Relaxed structures: MgPtCu4

In MgPtCu4, every Mg atom was replaced by Al or Ag. Each began in the structure of MgPtCu4, and the atoms and the lattice relaxed within its symmetry.

MgPtCu4 (F-43m), relaxed in MS1 (VASP):
{"group": "F-43m", "cell": {"a": 6.75}, "sites": [["Cu", "16e", 0.1248, 0.1248, 0.6248], ["Mg", "4a", 0, 0, 0], ["Pt", "4c", 0.25, 0.25, 0.25]]}

MgPtCu4 (F-43m), relaxed in TPSS (VASP):
{"group": "F-43m", "cell": {"a": 6.807}, "sites": [["Cu", "16e", 0.1249, 0.1249, 0.6249], ["Mg", "4a", 0, 0, 0], ["Pt", "4c", 0.25, 0.25, 0.25]]}

AlPtCu4 (F-43m), unstable to distortion according to a learned potential, relaxed in PBEsol (our DFT code):
{"group": "F-43m", "cell": {"a": 6.692}, "sites": [["Al", "4a", 0, 0, 0], ["Cu", "16e", 0.125, 0.125, 0.625], ["Pt", "4c", 0.25, 0.25, 0.25]]}

AlPtCu4 (F-43m), unstable to distortion according to a learned potential, relaxed in MS1 (VASP):
{"group": "F-43m", "cell": {"a": 6.669}, "sites": [["Al", "4a", 0, 0, 0], ["Cu", "16e", 0.125, 0.125, 0.625], ["Pt", "4c", 0.25, 0.25, 0.25]]}

AlPtCu4 (F-43m), unstable to distortion according to a learned potential, relaxed in TPSS (VASP):
{"group": "F-43m", "cell": {"a": 6.72}, "sites": [["Al", "4a", 0, 0, 0], ["Cu", "16e", 0.1251, 0.1251, 0.6251], ["Pt", "4c", 0.25, 0.25, 0.25]]}

AgPtCu4 (F-43m), relaxed in PBEsol (our DFT code):
{"group": "F-43m", "cell": {"a": 6.747}, "sites": [["Ag", "4a", 0, 0, 0], ["Cu", "16e", 0.1249, 0.1249, 0.6249], ["Pt", "4c", 0.25, 0.25, 0.25]]}

AgPtCu4 (F-43m), relaxed in LDA (VASP):
{"group": "F-43m", "cell": {"a": 6.682}, "sites": [["Ag", "4a", 0, 0, 0], ["Cu", "16e", 0.1249, 0.1249, 0.6249], ["Pt", "4c", 0.25, 0.25, 0.25]]}

AgPtCu4 (F-43m), relaxed in MS1 (VASP):
{"group": "F-43m", "cell": {"a": 6.735}, "sites": [["Ag", "4a", 0, 0, 0], ["Cu", "16e", 0.1248, 0.1248, 0.6248], ["Pt", "4c", 0.25, 0.25, 0.25]]}

AgPtCu4 (F-43m), relaxed in TPSS (VASP):
{"group": "F-43m", "cell": {"a": 6.781}, "sites": [["Ag", "4a", 0, 0, 0], ["Cu", "16e", 0.1249, 0.1249, 0.6249], ["Pt", "4c", 0.25, 0.25, 0.25]]}

AlPtCu4 (F-43m), held on the lattice of MgPtCu4, relaxed in r2SCAN (our DFT code):
{"group": "F-43m", "cell": {"a": 6.795}, "sites": [["Al", "4a", 0, 0, 0], ["Cu", "16e", 0.1251, 0.1251, 0.6251], ["Pt", "4c", 0.25, 0.25, 0.25]]}

AlPtCu4 (F-43m), held on the lattice of MgPtCu4, relaxed in PBEsol (our DFT code):
{"group": "F-43m", "cell": {"a": 6.77}, "sites": [["Al", "4a", 0, 0, 0], ["Cu", "16e", 0.125, 0.125, 0.625], ["Pt", "4c", 0.25, 0.25, 0.25]]}

AlPtCu4 (F-43m), held on the lattice of MgPtCu4, relaxed in MS1 (VASP):
{"group": "F-43m", "cell": {"a": 6.75}, "sites": [["Al", "4a", 0, 0, 0], ["Cu", "16e", 0.125, 0.125, 0.625], ["Pt", "4c", 0.25, 0.25, 0.25]]}

AlPtCu4 (F-43m), held on the lattice of MgPtCu4, relaxed in TPSS (VASP):
{"group": "F-43m", "cell": {"a": 6.805}, "sites": [["Al", "4a", 0, 0, 0], ["Cu", "16e", 0.125, 0.125, 0.625], ["Pt", "4c", 0.25, 0.25, 0.25]]}
